Relaxed structures: In4AlAs4Sb

Shear strain was applied to In4AlAs4Sb between [1-100] and [11-20]. The strain is the decrease of the right angle between them, in hundredths of a radian. Indices refer to the conventional cell of the ordered crystal (R3m). Only the atoms relaxed in the strained cells.

In4AlAs4Sb (R3m), relaxed in r2SCAN (our DFT code):
{"group": "R3m", "cell": {"a": 4.331, "c": 52.908}, "sites": [["Al", "3a", 0, 0, 0.8469], ["As", "3a", 0, 0, 0.0008], ["As", "3a", 0, 0, 0.4006], ["As", "3a", 0, 0, 0.6009], ["As", "3a", 0, 0, 0.8005], ["In", "3a", 0, 0, 0.0507], ["In", "3a", 0, 0, 0.2509], ["In", "3a", 0, 0, 0.4506], ["In", "3a", 0, 0, 0.6509], ["Sb", "3a", 0, 0, 0.1973]]}

In4AlAs4Sb (R3m), relaxed in PBEsol (our DFT code):
{"group": "R3m", "cell": {"a": 4.317, "c": 52.704}, "sites": [["Al", "3a", 0, 0, 0.153], ["As", "3a", 0, 0, 0.1996], ["As", "3a", 0, 0, 0.3991], ["As", "3a", 0, 0, 0.5994], ["As", "3a", 0, 0, 0.9993], ["In", "3a", 0, 0, 0.3491], ["In", "3a", 0, 0, 0.5495], ["In", "3a", 0, 0, 0.7491], ["In", "3a", 0, 0, 0.9493], ["Sb", "3a", 0, 0, 0.8026]]}

In4AlAs4Sb (R3m), relaxed in N12 (VASP):
{"group": "R3m", "cell": {"a": 4.308, "c": 52.618}, "sites": [["Al", "3a", 0, 0, 0.1531], ["As", "3a", 0, 0, 0.1993], ["As", "3a", 0, 0, 0.3992], ["As", "3a", 0, 0, 0.5992], ["As", "3a", 0, 0, 0.9993], ["In", "3a", 0, 0, 0.3492], ["In", "3a", 0, 0, 0.5493], ["In", "3a", 0, 0, 0.7492], ["In", "3a", 0, 0, 0.9492], ["Sb", "3a", 0, 0, 0.8029]]}

In4AlAs4Sb (R3m), relaxed in HSE06 (our DFT code):
{"group": "R3m", "cell": {"a": 4.329, "c": 52.919}, "sites": [["Al", "3a", 0, 0, 0.153], ["As", "3a", 0, 0, 0.1995], ["As", "3a", 0, 0, 0.3991], ["As", "3a", 0, 0, 0.5994], ["As", "3a", 0, 0, 0.9993], ["In", "3a", 0, 0, 0.3492], ["In", "3a", 0, 0, 0.5494], ["In", "3a", 0, 0, 0.7492], ["In", "3a", 0, 0, 0.9493], ["Sb", "3a", 0, 0, 0.8027]]}

In4AlAs4Sb (R3m), relaxed in HISS (our DFT code):
{"group": "R3m", "cell": {"a": 4.299, "c": 52.587}, "sites": [["Al", "3a", 0, 0, 0.847], ["As", "3a", 0, 0, 0.0008], ["As", "3a", 0, 0, 0.4006], ["As", "3a", 0, 0, 0.6009], ["As", "3a", 0, 0, 0.8004], ["In", "3a", 0, 0, 0.0507], ["In", "3a", 0, 0, 0.2509], ["In", "3a", 0, 0, 0.4505], ["In", "3a", 0, 0, 0.6509], ["Sb", "3a", 0, 0, 0.1975]]}

In4AlAs4Sb (R3m), relaxed in LDA (CP2K):
{"group": "R3m", "cell": {"a": 4.286, "c": 52.33}, "sites": [["Al", "3a", 0, 0, 0.8471], ["As", "3a", 0, 0, 0.0007], ["As", "3a", 0, 0, 0.4006], ["As", "3a", 0, 0, 0.6008], ["As", "3a", 0, 0, 0.8006], ["In", "3a", 0, 0, 0.0507], ["In", "3a", 0, 0, 0.2508], ["In", "3a", 0, 0, 0.4506], ["In", "3a", 0, 0, 0.6508], ["Sb", "3a", 0, 0, 0.1973]]}

In4AlAs4Sb (R3m), +0.75% shear strain between [1-100] and [11-20], relaxed in r2SCAN (our DFT code):
10
Lattice="-3.7589 -2.1796 0 3.7427 -2.1515 0 1.2584 2.1702 17.6364" pbc="T T T"
As 0 0.003 0.04
In 0 -0.003 2.684
As -1.258 -2.167 3.56
In -1.258 -2.173 6.202
As 1.242 -2.158 7.082
Al 1.242 -2.162 9.538
Sb 0 0.004 10.438
In 0 -0.003 13.272
As 2.501 0.012 14.156
In 2.501 0.006 16.8

In4AlAs4Sb (R3m), +0.75% shear strain between [1-100] and [11-20], relaxed in PBEsol (our DFT code):
10
Lattice="-3.7466 -2.1725 0 3.7304 -2.1444 0 1.2543 2.1631 17.5679" pbc="T T T"
As 0 0.003 0.038
In 0 -0.003 2.673
As -1.254 -2.16 3.544
In -1.254 -2.166 6.177
As 1.238 -2.15 7.049
Al 1.238 -2.156 9.504
Sb 0 0.004 10.403
In 0 -0.004 13.223
As 2.492 0.012 14.1
In 2.492 0.006 16.736

In4AlAs4Sb (R3m), +0.75% shear strain between [1-100] and [11-20], relaxed in HSE06 (our DFT code):
10
Lattice="-3.757 -2.1785 0 3.7408 -2.1504 0 1.2578 2.1691 17.6388" pbc="T T T"
As 0 0.003 0.04
In 0 -0.003 2.684
As -1.258 -2.166 3.561
In -1.258 -2.172 6.204
As 1.242 -2.157 7.083
Al 1.242 -2.161 9.542
Sb 0 0.004 10.441
In 0 -0.004 13.272
As 2.499 0.012 14.156
In 2.499 0.006 16.801

In4AlAs4Sb (R3m), +0.75% shear strain between [1-100] and [11-20], relaxed in HISS (our DFT code):
10
Lattice="-3.7314 -2.1636 0 3.7153 -2.1357 0 1.2492 2.1543 17.5299" pbc="T T T"
As 0 0.002 0.04
In 0 -0.003 2.665
As -1.249 -2.152 3.536
In -1.249 -2.157 6.16
As 1.233 -2.142 7.033
Al 1.233 -2.147 9.482
Sb 0 0.004 10.385
In 0 -0.003 13.196
As 2.482 0.012 14.073
In 2.482 0.006 16.699

In4AlAs4Sb (R3m), +0.75% shear strain between [1-100] and [11-20], relaxed in LDA (CP2K):
10
Lattice="-3.7197 -2.1569 0 3.7037 -2.129 0 1.2453 2.1476 17.4438" pbc="T T T"
As 0 0.003 0.037
In 0 -0.003 2.655
As -1.245 -2.144 3.52
In -1.245 -2.151 6.135
As 1.229 -2.135 7.006
Al 1.229 -2.141 9.443
Sb 0 0.004 10.325
In 0 -0.004 13.124
As 2.474 0.012 13.997
In 2.474 0.006 16.615

In4AlAs4Sb (R3m), +1.5% shear strain between [1-100] and [11-20], relaxed in r2SCAN (our DFT code):
10
Lattice="-3.767 -2.1936 0 3.7345 -2.1374 0 1.2665 2.1749 17.6364" pbc="T T T"
As 3.734 -2.132 0.04
In 0 -0.006 2.684
As -1.267 -2.169 3.56
In -1.266 -2.181 6.202
As 1.234 -2.151 7.082
Al 1.234 -2.159 9.538
Sb 0 0.008 10.438
In 0 -0.007 13.272
As 2.5 0.024 14.156
In 2.501 0.012 16.8

In4AlAs4Sb (R3m), +1.5% shear strain between [1-100] and [11-20], relaxed in PBEsol (our DFT code):
10
Lattice="-3.7547 -2.1865 0 3.7223 -2.1304 0 1.2624 2.1678 17.5679" pbc="T T T"
As 3.722 -2.125 0.038
In 0 -0.006 2.673
As -1.262 -2.162 3.544
In -1.262 -2.174 6.177
As 1.23 -2.143 7.049
Al 1.23 -2.153 9.504
Sb 0 0.008 10.403
In 0 -0.007 13.223
As 2.492 0.024 14.1
In 2.492 0.012 16.736

In4AlAs4Sb (R3m), +1.5% shear strain between [1-100] and [11-20], relaxed in HSE06 (our DFT code):
10
Lattice="-3.7652 -2.1926 0 3.7327 -2.1363 0 1.2659 2.1738 17.6388" pbc="T T T"
As 3.733 -2.131 0.04
In 0 -0.006 2.684
As -1.266 -2.168 3.561
In -1.266 -2.18 6.204
As 1.233 -2.149 7.083
Al 1.233 -2.158 9.542
Sb 0 0.008 10.441
In 0 -0.007 13.272
As 2.499 0.024 14.156
In 2.499 0.012 16.801

In4AlAs4Sb (R3m), +1.5% shear strain between [1-100] and [11-20], relaxed in HISS (our DFT code):
10
Lattice="-3.7395 -2.1776 0 3.7072 -2.1218 0 1.2572 2.159 17.5299" pbc="T T T"
As 3.707 -2.117 0.04
In 0 -0.006 2.665
As -1.257 -2.153 3.536
In -1.257 -2.165 6.16
As 1.225 -2.134 7.033
Al 1.225 -2.144 9.482
Sb 0 0.008 10.385
In 0 -0.007 13.196
As 2.482 0.024 14.073
In 2.482 0.012 16.699

In4AlAs4Sb (R3m), +1.5% shear strain between [1-100] and [11-20], relaxed in LDA (CP2K):
10
Lattice="-3.7278 -2.1708 0 3.6956 -2.1151 0 1.2533 2.1522 17.4438" pbc="T T T"
As 3.696 -2.11 0.037
In 0 -0.006 2.655
As -1.253 -2.146 3.52
In -1.253 -2.159 6.135
As 1.221 -2.127 7.006
Al 1.221 -2.137 9.443
Sb 0 0.008 10.325
In 0 -0.007 13.124
As 2.474 0.024 13.997
In 2.474 0.012 16.615

In4AlAs4Sb (R3m), +2.25% shear strain between [1-100] and [11-20], relaxed in r2SCAN (our DFT code):
10
Lattice="-3.7752 -2.2077 0 3.7264 -2.1233 0 1.2746 2.1796 17.6364" pbc="T T T"
As -0.049 -4.323 0.04
In 0 -0.009 2.684
As -1.275 -2.171 3.56
In -1.274 -2.19 6.202
As 1.226 -2.143 7.082
Al 1.226 -2.156 9.538
Sb 0 0.013 10.438
In 0 -0.01 13.272
As 2.5 0.035 14.156
In 2.501 0.018 16.8

In4AlAs4Sb (R3m), +2.25% shear strain between [1-100] and [11-20], relaxed in PBEsol (our DFT code):
10
Lattice="-3.7628 -2.2005 0 3.7142 -2.1164 0 1.2705 2.1725 17.5679" pbc="T T T"
As -0.049 -4.309 0.038
In 0 -0.009 2.673
As -1.271 -2.163 3.544
In -1.27 -2.182 6.177
As 1.222 -2.135 7.049
Al 1.222 -2.15 9.504
Sb 0 0.012 10.403
In 0 -0.011 13.223
As 2.492 0.035 14.1
In 2.492 0.018 16.736

In4AlAs4Sb (R3m), +2.25% shear strain between [1-100] and [11-20], relaxed in N12 (VASP):
10
Lattice="-3.7547 -2.1957 0 3.7062 -2.1118 0 1.2677 2.1677 17.5394" pbc="T T T"
As -0.049 -4.299 0.04
In -0.001 -0.009 2.672
As -1.268 -2.16 3.548
In -1.267 -2.176 6.178
As 1.22 -2.13 7.05
Al 1.221 -2.146 9.483
Sb 0.001 0.011 10.37
In -0.001 -0.011 13.194
As 2.486 0.034 14.072
In 2.486 0.019 16.705

In4AlAs4Sb (R3m), +2.25% shear strain between [1-100] and [11-20], relaxed in HSE06 (our DFT code):
10
Lattice="-3.7733 -2.2066 0 3.7246 -2.1223 0 1.274 2.1785 17.6388" pbc="T T T"
As -0.049 -4.321 0.04
In 0 -0.009 2.684
As -1.274 -2.17 3.561
In -1.274 -2.188 6.204
As 1.225 -2.142 7.083
Al 1.225 -2.155 9.542
Sb 0 0.012 10.441
In 0 -0.01 13.272
As 2.499 0.035 14.156
In 2.499 0.018 16.801

In4AlAs4Sb (R3m), +2.25% shear strain between [1-100] and [11-20], relaxed in HISS (our DFT code):
10
Lattice="-3.7475 -2.1916 0 3.6992 -2.1078 0 1.2653 2.1636 17.5299" pbc="T T T"
As -0.049 -4.292 0.04
In 0 -0.009 2.665
As -1.265 -2.155 3.536
In -1.265 -2.173 6.16
As 1.217 -2.127 7.033
Al 1.217 -2.141 9.482
Sb 0 0.012 10.385
In 0 -0.01 13.196
As 2.482 0.035 14.073
In 2.482 0.018 16.699

In4AlAs4Sb (R3m), +2.25% shear strain between [1-100] and [11-20], relaxed in LDA (CP2K):
10
Lattice="-3.7358 -2.1847 0 3.6876 -2.1012 0 1.2613 2.1569 17.4438" pbc="T T T"
As -0.048 -4.278 0.037
In 0 -0.009 2.655
As -1.261 -2.148 3.52
In -1.261 -2.167 6.135
As 1.213 -2.12 7.006
Al 1.213 -2.134 9.443
Sb 0 0.012 10.325
In 0 -0.011 13.124
As 2.474 0.035 13.997
In 2.474 0.017 16.615
